Relaxed structures: Zn2Mo3O8

In Zn2Mo3O8, one O atom in 16 (next to 2 Mo and 1 Zn) was replaced by Si or As. All runs used one cell of 26 atoms, in which the atoms and the lattice relaxed.

Zn2Mo3O8 (P63mc), relaxed in r2SCAN (doubtful: this method may have relaxed the cell to another structure than the given one):
{"group": "P6_3mc", "cell": {"a": 5.745, "c": 10.416}, "sites": [["Mo", "6c", 0.1828, 0.3655, 0.702], ["O", "2a", 0, 0, 0.107], ["O", "2b", "1/3", "2/3", 0.8379], ["O", "6c", 0.0309, 0.5154, 0.5726], ["O", "6c", 0.1679, 0.3358, 0.2953], ["Zn", "2b", "1/3", "2/3", 0.0198], ["Zn", "2b", "1/3", "2/3", 0.4092]]}

Zn2Mo3O8 (P63mc), relaxed in r2SCAN+D3(BJ) (doubtful: this method may have relaxed the cell to another structure than the given one):
{"group": "P6_3mc", "cell": {"a": 5.733, "c": 10.358}, "sites": [["Mo", "6c", 0.1826, 0.3652, 0.702], ["O", "2a", 0, 0, 0.1061], ["O", "2b", "1/3", "2/3", 0.8382], ["O", "6c", 0.0312, 0.5156, 0.5719], ["O", "6c", 0.168, 0.336, 0.2958], ["Zn", "2b", "1/3", "2/3", 0.0204], ["Zn", "2b", "1/3", "2/3", 0.41]]}

Si substituting for O (next to 2 Mo and 1 Zn) in Zn2Mo3O8 (P63mc), 1 in 16, relaxed in r2SCAN (doubtful: the reference from which the result counts may be unsound):
26
Lattice="5.8078 -0.0535 -0.0638 -2.9502 5.0029 0.0638 -0.0957 0.0553 10.237" pbc="T T T"
Zn 0.036 3.279 0.27
O 2.843 0.185 0.509
O 4.119 2.395 0.509
O 5.712 0.002 0.988
O 1.495 2.436 1.116
Mo 4.093 0.936 1.921
Mo 1.581 0.632 2.088
Mo 3.1 3.264 2.088
O 0.009 1.456 3.433
O 2.886 1.634 3.375
O 1.601 4.214 3.433
Zn -0.326 3.488 3.922
Si -2.892 4.969 4.211
Zn 2.884 1.635 5.304
O 1.311 2.543 5.768
O -1.305 2.571 5.769
O -0.021 4.794 5.769
O -2.897 4.972 5.864
Mo 0.025 1.835 7.109
Mo -1.266 4.031 7.148
Mo 1.281 4.01 7.109
O 1.467 0.789 8.016
O 4.404 0.757 7.987
O 2.908 3.284 8.016
O 0.029 3.283 8.558
Zn 2.954 1.594 9.161

Si substituting for O (next to 2 Mo and 1 Zn) in Zn2Mo3O8 (P63mc), 1 in 16, relaxed in PBEsol (doubtful: the reference from which the result counts may be unsound):
26
Lattice="5.7852 -0.0547 -0.0606 -2.94 4.9828 0.0606 -0.09 0.052 10.2131" pbc="T T T"
Zn 0.035 3.265 0.266
O 2.844 0.182 0.524
O 4.11 2.375 0.524
O 5.702 -0.007 0.991
O 1.508 2.415 1.083
Mo 4.1 0.918 1.93
Mo 1.58 0.643 2.086
Mo 3.079 3.239 2.086
O 0.01 1.456 3.411
O 2.89 1.617 3.37
O 1.589 4.192 3.411
Zn -0.354 3.49 3.887
Si -2.855 4.934 4.192
Zn 2.871 1.628 5.295
O 1.303 2.533 5.755
O -1.301 2.563 5.758
O -0.025 4.774 5.758
O -2.883 4.95 5.862
Mo 0.024 1.821 7.09
Mo -1.271 4.019 7.13
Mo 1.28 3.997 7.09
O 1.459 0.786 8.006
O 4.387 0.753 7.977
O 2.894 3.272 8.006
O 0.026 3.271 8.526
Zn 2.94 1.588 9.148

Si substituting for O (next to 2 Mo and 1 Zn) in Zn2Mo3O8 (P63mc), 1 in 16, relaxed in r2SCAN+D3(BJ) (doubtful: the reference from which the result counts may be unsound):
26
Lattice="5.7907 -0.0538 -0.0592 -2.942 4.988 0.0592 -0.0878 0.0507 10.1905" pbc="T T T"
Zn 0.043 3.265 0.273
O 2.842 0.18 0.503
O 4.114 2.383 0.503
O 5.706 -0.005 0.972
O 1.504 2.421 1.098
Mo 4.093 0.926 1.914
Mo 1.585 0.625 2.077
Mo 3.1 3.25 2.077
O 0.016 1.451 3.414
O 2.883 1.625 3.363
O 1.6 4.195 3.414
Zn -0.324 3.476 3.908
Si -2.875 4.95 4.187
Zn 2.874 1.63 5.286
O 1.303 2.537 5.731
O -1.301 2.564 5.735
O -0.022 4.779 5.735
O -2.886 4.956 5.838
Mo 0.025 1.829 7.079
Mo -1.265 4.02 7.117
Mo 1.278 3.998 7.079
O 1.46 0.789 7.992
O 4.389 0.755 7.962
O 2.896 3.275 7.992
O 0.029 3.273 8.522
Zn 2.941 1.591 9.128

As substituting for O (next to 2 Mo and 1 Zn) in Zn2Mo3O8 (P63mc), 1 in 16, relaxed in r2SCAN (doubtful: the reference from which the result counts may be unsound):
26
Lattice="5.8199 -0.0001 0.1237 -2.9101 5.0401 -0.1237 0.1894 -0.1093 10.2299" pbc="T T T"
Zn -0.09 3.412 0.144
O 5.818 0.001 0.675
O 1.525 2.48 0.686
O 2.855 0.186 0.896
O 4.176 2.474 0.896
Mo 1.171 0.83 1.955
Mo 4.446 0.793 2.025
Mo 2.776 3.611 1.955
O 2.806 1.74 3.053
O -0.128 1.769 3.074
O 1.314 4.267 3.074
As -1.563 4.262 3.609
Zn 0.421 3.117 4.419
Zn 3.048 1.601 5.033
O -1.169 2.307 5.899
O -2.549 4.832 5.929
O 0.327 4.899 5.899
O 1.516 2.485 5.951
Mo -0.981 3.926 7.062
Mo 0.099 1.464 7.221
Mo 1.691 4.222 7.221
O 1.624 0.643 8.149
O 3.165 3.312 8.149
O 4.479 0.774 8.487
O 0.335 3.167 8.457
Zn 2.923 1.672 9.436

As substituting for O (next to 2 Mo and 1 Zn) in Zn2Mo3O8 (P63mc), 1 in 16, relaxed in PBEsol (doubtful: the reference from which the result counts may be unsound):
26
Lattice="5.7995 -0.0108 0.1262 -2.9092 5.0171 -0.1262 0.1935 -0.1117 10.2201" pbc="T T T"
Zn -0.089 3.389 0.145
O 5.808 -0.016 0.694
O 1.523 2.458 0.675
O 2.846 0.179 0.898
O 4.158 2.451 0.898
Mo 1.18 0.825 1.959
Mo 4.433 0.778 2.026
Mo 2.766 3.572 1.959
O 2.809 1.716 3.044
O -0.129 1.759 3.068
O 1.302 4.238 3.068
As -1.583 4.252 3.639
Zn 0.399 3.107 4.417
Zn 3.036 1.585 5.016
O -1.173 2.295 5.894
O 1.51 2.466 5.935
O -2.545 4.807 5.918
O 0.317 4.874 5.894
Mo -0.99 3.909 7.056
Mo 0.104 1.466 7.206
Mo 1.673 4.184 7.206
O 1.617 0.64 8.142
O 3.145 3.286 8.142
O 0.324 3.151 8.443
O 4.469 0.757 8.478
Zn 2.922 1.651 9.423

As substituting for O (next to 2 Mo and 1 Zn) in Zn2Mo3O8 (P63mc), 1 in 16, relaxed in r2SCAN+D3(BJ) (doubtful: the reference from which the result counts may be unsound):
26
Lattice="5.8048 -0.0001 0.1272 -2.9025 5.0271 -0.1272 0.1961 -0.1132 10.1749" pbc="T T T"
Zn -0.097 3.407 0.147
O 5.8 0.002 0.666
O 1.514 2.477 0.679
O 2.84 0.192 0.885
O 4.157 2.471 0.885
Mo 1.162 0.833 1.946
Mo 2.762 3.604 1.946
Mo 4.429 0.794 2.011
O 2.795 1.738 3.035
O -0.137 1.771 3.059
O 1.3 4.26 3.059
As -1.574 4.26 3.604
Zn 0.416 3.111 4.401
Zn 3.052 1.589 5.002
O -1.153 2.291 5.859
O 1.528 2.469 5.919
O -2.527 4.81 5.882
O 0.342 4.88 5.859
Mo -0.966 3.909 7.026
Mo 0.113 1.453 7.181
Mo 1.7 4.203 7.181
O 1.635 0.633 8.112
O 3.172 3.294 8.112
O 0.349 3.15 8.415
O 4.479 0.765 8.453
Zn 2.926 1.662 9.39
